Relaxed structures: Cu2O

In Cu2O, one O atom in 8 was replaced by N, F or Cl. All runs used one cell of 24 atoms, in which the atoms and the lattice relaxed.

F substituting for O in Cu2O (Pn-3m), 1 in 8, spin-polarized, relaxed in PBE (Quantum ESPRESSO):
{"group": "I-43m", "cell": {"a": 8.678}, "sites": [["Cu", "8c", 0.1353, 0.1353, 0.8647], ["Cu", "24g", 0.1148, 0.1148, 0.3607], ["F", "2a", 0, 0, 0], ["O", "6b", 0, 0, 0.5], ["O", "8c", 0.2388, 0.2388, 0.2388]]}

Cl substituting for O in Cu2O (Pn-3m), 1 in 8, relaxed in PBE (Quantum ESPRESSO):
{"group": "I-43m", "cell": {"a": 8.808}, "sites": [["Cl", "2a", 0, 0, 0], ["Cu", "8c", 0.1454, 0.1454, 0.8546], ["Cu", "24g", 0.1154, 0.1154, 0.3654], ["O", "6b", 0, 0, 0.5], ["O", "8c", 0.231, 0.231, 0.231]]}
